Relaxed structures: Ge3Si3N8

Biaxial strain was applied to Ge3Si3N8 in the (0001) plane. Positive strain is tensile. Indices refer to the conventional cell of the ordered crystal (R3). On the cubic axes of the simpler crystal in which Si and Ge aren't told apart, (0001) is of the type {111}. The atoms and the rest of the lattice relaxed, so that the only stress is the imposed one.

Ge3Si3N8 (R3), -3% biaxial strain in the (0001) plane, relaxed in PBEsol (VASP):
{"group": "R3", "cell": {"a": 9.09, "c": 5.848}, "sites": [["Ge", "9b", 0.0512, 0.2152, 0.5826], ["N", "3a", 0, 0, 0.051], ["N", "3a", 0, 0, 0.5483], ["N", "9b", 0.0152, 0.5408, 0.4945], ["N", "9b", 0.0193, 0.4843, 0.9715], ["Si", "9b", 0.0439, 0.8348, 0.085]]}

Ge3Si3N8 (R3), -4.5% biaxial strain in the (0001) plane, relaxed in PBEsol (VASP):
{"group": "R3", "cell": {"a": 8.95, "c": 5.901}, "sites": [["Ge", "9b", 0.0553, 0.2176, 0.5824], ["N", "3a", 0, 0, 0.0469], ["N", "3a", 0, 0, 0.5416], ["N", "9b", 0.0144, 0.5402, 0.4966], ["N", "9b", 0.0173, 0.4835, 0.9724], ["Si", "9b", 0.0463, 0.8358, 0.0858]]}

Ge3Si3N8 (R3), -4.5% biaxial strain in the (0001) plane, other dimensions held, relaxed in PBEsol (VASP):
{"group": "R3", "cell": {"a": 8.95, "c": 5.759}, "sites": [["Ge", "9b", 0.0527, 0.2158, 0.583], ["N", "3a", 0, 0, 0.0423], ["N", "3a", 0, 0, 0.5368], ["N", "9b", 0.0121, 0.5352, 0.4976], ["N", "9b", 0.0153, 0.4864, 0.9743], ["Si", "9b", 0.0446, 0.8354, 0.0854]]}
